Relaxed structures: NaMnO2

One point defect at a time was put into NaMnO2: Mn vacancy; O interstitial. The perfect cell has 32 atoms. Its lattice was held, and the atoms relaxed.

A neutral Mn vacancy in NaMnO2 (P2/c), 32-atom cell, spin-polarized, relaxed in PBE:
31
Lattice="5.717 -0.0103 0 2.8585 -0.0051 6.3472 0.0172 -9.8328 0" pbc="T T T"
Na 2.868 -4.923 0.68
Na 5.726 -4.928 0.677
Na 2.858 -0.007 0.692
Na 5.717 -0.012 1.028
O 2.798 -7.294 1.132
O 2.937 -2.552 1.132
O 5.655 -7.328 1.161
O 5.797 -2.529 1.161
Mn 4.212 -7.412 2.429
Mn 1.377 -7.147 2.391
Mn 4.358 -2.699 2.392
Mn 1.523 -2.434 2.43
O 4.116 -9.182 2.61
O 4.295 -4.972 2.568
O 1.441 -4.872 2.568
O 1.619 -0.664 2.612
O 2.801 -7.132 3.689
O 5.678 -6.944 3.697
O 5.774 -2.913 3.698
O 2.934 -2.713 3.69
Mn 2.868 -4.923 3.919
Mn 5.726 -4.928 3.877
Mn 2.857 -0.008 4.122
O 4.317 -4.925 5.158
O 7.136 -4.932 5.158
O 4.166 -9.8 5.342
O 7.283 -0.058 5.343
Na 7.081 -7.566 5.525
Na 4.269 -7.501 5.521
Na 7.183 -2.357 5.523
Na 4.371 -2.29 5.525

A neutral O interstitial in NaMnO2 (P2/c), 32-atom cell, spin-polarized, relaxed in PBE:
33
Lattice="5.717 -0.0103 0 2.8585 -0.0051 6.3472 0.0172 -9.8328 0" pbc="T T T"
Na 2.87 -9.832 0.763
Na 5.791 -9.821 0.763
Na 2.85 -4.875 0.819
Na 5.794 -4.946 0.819
O 2.875 -7.441 1.097
O 5.762 -7.405 1.099
O 2.881 -2.415 1.1
O 5.768 -2.379 1.097
Mn 4.304 -7.462 2.357
Mn 1.472 -7.409 2.391
Mn 1.454 -2.402 2.391
Mn 4.339 -2.359 2.357
O 1.472 -9.82 2.623
O 4.33 -9.826 2.598
O 4.322 -4.908 2.556
O 1.463 -4.903 2.689
O 2.899 -7.501 3.668
O 5.729 -7.42 3.671
O 2.914 -2.399 3.671
O 5.745 -2.318 3.668
Mn 2.907 -9.813 3.919
Mn 5.753 -9.841 3.919
Mn 5.663 -5.121 3.876
Mn 2.98 -4.698 3.877
O 4.33 -9.827 5.204
O 7.188 -9.832 5.207
O 4.322 -4.91 5.174
O 6.818 -5.544 5.328
O 7.542 -4.287 5.33
Na 4.324 -7.351 5.543
Na 4.319 -2.469 5.543
Na 7.223 -7.622 5.581
Na 7.137 -2.209 5.581
